Relaxed structures: PtNi3Si4

One point defect at a time was put into PtNi3Si4: Ni-on-Si antisite (site 3 of 4); Ni vacancy (site 1 of 3); Pt interstitial. The perfect cell has 32 atoms. Its lattice was held, and the atoms relaxed.

PtNi3Si4 (Pmc21), relaxed in PBE:
{"group": "Pmc2_1", "cell": {"a": 3.414, "b": 11.525, "c": 5.304}, "sites": [["Ni", "2a", 0, 0.2168, 0.996], ["Ni", "2b", 0.5, 0.0287, 0.0118], ["Ni", "2b", 0.5, 0.472, 0.5021], ["Pt", "2a", 0, 0.2803, 0.4954], ["Si", "2a", 0, 0.0771, 0.3142], ["Si", "2a", 0, 0.4207, 0.8257], ["Si", "2b", 0.5, 0.1586, 0.6907], ["Si", "2b", 0.5, 0.3382, 0.164]]}

A neutral Ni-on-Si antisite (site 3 of 4) in PtNi3Si4 (Pmc21), 32-atom cell, relaxed in PBE:
32
Lattice="-3.4137 0 -5.3041 3.4137 0 -5.3041 0 -11.5252 0" pbc="T T T"
Si 0.042 -6.617 -9.641
Si -0.027 -0.933 -9.629
Pt -0.026 -8.314 -7.933
Ni 1.707 -6.211 -7.92
Ni -0.183 -2.409 -7.896
Si 0.098 -4.75 -7.167
Si -0.006 -10.642 -6.963
Si 1.707 -1.93 -6.468
Si 1.707 -7.663 -6.152
Si -1.707 -7.607 -6.175
Si -1.707 -1.849 -6.212
Ni 1.707 -11.22 -5.396
Ni -1.707 -5.453 -5.385
Ni -1.707 -11.206 -5.329
Ni -3.4 -9.037 -5.284
Ni -0.014 -9.037 -5.284
Ni 1.707 -5.489 -5.316
Pt 0.052 -3.249 -5.283
Pt 3.361 -3.249 -5.283
Si -0.042 -6.617 -4.337
Si 0.027 -0.933 -4.325
Si -1.707 -9.679 -3.657
Si 1.707 -9.721 -3.686
Si 1.707 -3.919 -3.55
Ni -1.707 -3.858 -3.34
Ni 1.707 -6.069 -2.661
Ni -1.707 -0.325 -2.728
Ni 1.707 -0.302 -2.682
Pt 0.026 -8.314 -2.629
Ni 0.183 -2.409 -2.592
Si -0.098 -4.75 -1.863
Si 0.006 -10.642 -1.659

A neutral Ni vacancy (site 1 of 3) in PtNi3Si4 (Pmc21), 32-atom cell, relaxed in PBE:
31
Lattice="-3.4137 0 -5.3041 3.4137 0 -5.3041 0 -11.5252 0" pbc="T T T"
Si 0.015 -6.695 -9.684
Si 0.025 -0.838 -9.578
Pt 0.056 -8.301 -7.934
Ni -0.013 -2.488 -7.931
Si 0.101 -10.694 -6.997
Si -0.002 -4.828 -7.026
Si 1.707 -1.695 -6.454
Si -1.707 -1.828 -6.299
Si -1.707 -7.67 -6.213
Si 1.707 -7.635 -6.156
Ni -1.707 -11.199 -5.402
Ni 1.707 -11.181 -5.33
Ni -3.395 -9.049 -5.286
Ni -0.019 -9.049 -5.286
Ni 1.707 -5.455 -5.308
Ni -1.707 -5.447 -5.328
Pt 0.041 -3.191 -5.282
Pt 3.373 -3.191 -5.282
Si -0.015 -6.695 -4.38
Si -0.025 -0.838 -4.274
Si -1.707 -9.934 -3.562
Si 1.707 -9.637 -3.648
Si -1.707 -3.863 -3.551
Si 1.707 -3.906 -3.52
Ni -1.707 -6.053 -2.666
Ni 1.707 -6.095 -2.658
Ni 1.707 -0.3 -2.7
Pt -0.056 -8.301 -2.63
Ni 0.013 -2.488 -2.626
Si -0.101 -10.694 -1.692
Si 0.002 -4.828 -1.722

A neutral Pt interstitial in PtNi3Si4 (Pmc21), 32-atom cell, relaxed in PBE:
33
Lattice="-3.4137 0 -5.3041 3.4137 0 -5.3041 0 -11.5252 0" pbc="T T T"
Si 0.035 -6.624 -9.756
Si 0.009 -0.943 -9.731
Ni -0.08 -2.613 -8.058
Ni -1.583 -0.263 -8.059
Pt 0.057 -8.196 -7.973
Ni -1.655 -6.113 -8.034
Si 0.015 -4.878 -7.102
Si 0.022 -10.38 -6.984
Si 1.795 -2.239 -6.599
Si -1.83 -1.85 -6.375
Ni 0.102 -0.91 -6.324
Si -1.656 -7.576 -6.197
Si 1.77 -7.581 -6.218
Ni -1.758 -11.106 -5.399
Ni 1.877 -11.044 -5.363
Ni -1.668 -5.429 -5.353
Ni 1.736 -5.424 -5.406
Ni -3.366 -8.934 -5.32
Ni 0.082 -8.909 -5.289
Pt -3.364 -3.301 -5.307
Pt -0.038 -3.312 -5.323
Si 0.047 -6.628 -4.43
Si 0.205 -0.854 -4.201
Si -1.653 -9.528 -3.782
Si 1.773 -9.618 -3.69
Si 1.703 -3.987 -3.613
Si -1.659 -3.913 -3.533
Pt -1.604 -0.259 -2.779
Pt 0.057 -8.235 -2.664
Ni -1.665 -6.077 -2.72
Ni 0.142 -2.568 -2.702
Si 0.067 -4.932 -1.769
Si 0.137 -10.511 -1.695
